Relaxed structures: RuNiCu2Al4

In RuNiCu2Al4, a fraction x of the Ru atoms was replaced by Ir. Every composition used one cell of 16 atoms with 2 of these sites, and the atoms and the lattice relaxed.

IrNiCu2Al4 (Cmmm), relaxed in PBE (VASP):
{"group": "Cmmm", "cell": {"a": 5.936, "b": 8.431, "c": 4.207}, "sites": [["Al", "4f", 0.25, 0.25, 0.5], ["Al", "4g", 0.2396, 0, 0], ["Cu", "4i", 0, 0.2542, 0], ["Ir", "2c", 0, 0.5, 0.5], ["Ni", "2d", 0, 0, 0.5]]}
